Relaxed structures: Mg8LaSb6

Films of Mg8LaSb6 were cut with (11-20) or (10-11) faces. Each has the bulk's composition, and bare surfaces. Indices refer to the conventional cell of the ordered crystal (R-3). On the hexagonal axes of the simpler crystal in which Mg and La aren't told apart, (11-20) is of the type {10-10}. The in-plane lattice was held at the bulk's, and all atoms relaxed.

The (11-20) surface of Mg8LaSb6 (R-3), 8.1 Å film, relaxed in r2SCAN:
30
Lattice="11.8527 -0.0766 0 -0.7705 8.6342 0 0 0 19.8164" pbc="T T F"
Sb 8.547 3.332 6.438
Sb -0.68 7.691 6.512
Mg 4.868 6.93 6.583
Sb 4.016 0.603 6.651
Mg 10.409 1.31 6.945
Mg 8.989 5.998 6.999
La 5.501 3.402 7.271
Mg 1.767 7.073 7.866
Mg 1.991 1.663 8.472
Sb 6.803 6.959 8.699
Sb 2.848 4.546 9.034
Mg 5.194 0.029 9.195
Mg 8.824 3.698 9.276
Mg 10.958 7.705 9.332
Sb 11.041 1.826 9.646
Sb 6.352 2.376 10.17
Mg 8.57 0.504 10.54
Mg 5.665 5.131 10.484
Mg 0.347 4.249 10.621
Sb 1.922 8.367 10.783
Sb 9.82 5.878 11.117
Mg 3.55 2.616 11.345
Mg 3.004 5.84 11.95
La 0.04 0.877 12.546
Mg 7.634 6.839 12.817
Mg 6.985 2.892 12.871
Sb 1.525 3.676 13.166
Mg -0.098 5.983 13.234
Sb 5.45 5.222 13.305
Sb 8.847 0.87 13.379

The (11-20) surface of Mg8LaSb6 (R-3), 8.1 Å film, relaxed in PBEsol:
30
Lattice="11.7546 -0.0076 0 -0.7146 8.5327 0 0 0 19.8164" pbc="T T F"
Sb 8.422 3.315 6.419
Sb -0.564 7.623 6.467
Mg 4.857 6.694 6.638
Sb 4.023 0.552 6.688
Mg 10.295 1.335 6.931
Mg 9.05 5.942 6.9
La 5.448 3.301 7.361
Mg 1.799 6.99 7.917
Mg 1.994 1.677 8.461
Sb 6.907 6.798 8.701
Sb 2.896 4.531 9.034
Mg 4.463 8.467 9.236
Mg 8.657 3.798 9.253
Mg 10.883 7.717 9.289
Sb 10.962 1.963 9.594
Sb 6.312 2.292 10.222
Mg 5.677 5.071 10.528
Mg 8.618 0.457 10.563
Mg 0.342 4.329 10.581
Sb 1.909 8.264 10.783
Sb 9.653 5.989 11.116
Mg 3.526 2.585 11.355
Mg 3.006 5.806 11.9
La 0.072 0.962 12.455
Mg 6.98 2.92 12.885
Mg 7.51 6.846 12.916
Sb 1.497 3.71 13.128
Mg -0.051 6.101 13.179
Sb 5.369 5.172 13.349
Sb 8.853 0.94 13.397

The (10-11) surface of Mg8LaSb6 (R-3), 13.3 Å film, relaxed in r2SCAN:
30
Lattice="8.0839 0 0 -4.0419 7.6684 0 0 0 25.594" pbc="T T F"
Sb 1.876 4.757 6.765
Mg 0.409 2.226 7.071
Sb 2.46 0.099 7.643
Mg 5.577 0.141 7.617
Mg 4.382 5.716 7.776
Sb 5.904 3.077 8.25
Mg 3.061 2.828 8.564
La -0.058 5.277 9.318
Sb 2.793 6.892 10.168
Mg 1.426 0.203 10.293
Mg 6.794 2.057 10.761
Sb 1.515 2.977 11.073
Mg 3.802 4.823 12.073
Sb -1.37 6.267 12.347
Mg 1.297 7.342 12.512
Mg 2.745 1.447 13.082
Sb 5.412 2.523 13.247
Mg 0.24 3.966 13.521
Sb 2.527 5.812 14.521
Mg -2.752 6.733 14.833
Mg 6.658 0.917 15.301
Sb 1.249 1.897 15.426
La 4.099 3.512 16.276
Mg 0.981 5.962 17.03
Sb -1.862 5.712 17.344
Mg -0.34 3.073 17.818
Mg 2.507 0.979 17.977
Sb 5.624 1.022 17.951
Mg 3.633 6.563 18.523
Sb 2.166 4.032 18.829

The (10-11) surface of Mg8LaSb6 (R-3), 13.3 Å film, relaxed in PBEsol:
30
Lattice="8.0531 0 0 -4.0266 7.5568 0 0 0 25.594" pbc="T T F"
Sb 1.912 4.809 6.853
Mg 0.528 2.342 7.197
Sb 2.445 0.192 7.696
Mg 5.436 0.163 7.694
Mg 4.446 5.661 7.834
Sb 5.929 3.035 8.177
Mg 3.094 2.923 8.763
La -0.122 5.273 9.403
Sb 2.746 6.813 10.122
Mg 1.372 0.284 10.331
Mg 6.727 2.09 10.757
Sb 1.446 3.034 11.144
Mg 3.88 4.738 11.958
Sb -1.383 6.176 12.321
Mg 1.304 7.206 12.503
Mg 2.722 1.455 13.091
Sb 5.409 2.485 13.273
Mg 0.147 3.923 13.636
Sb 2.58 5.627 14.45
Mg -2.701 6.571 14.837
Mg 6.681 0.821 15.263
Sb 1.281 1.848 15.472
La 4.149 3.388 16.191
Mg 0.933 5.738 16.831
Sb -1.902 5.626 17.417
Mg -0.419 3.001 17.761
Mg 2.618 0.942 17.9
Sb 5.608 0.912 17.898
Mg 3.499 6.32 18.397
Sb 2.114 3.852 18.741
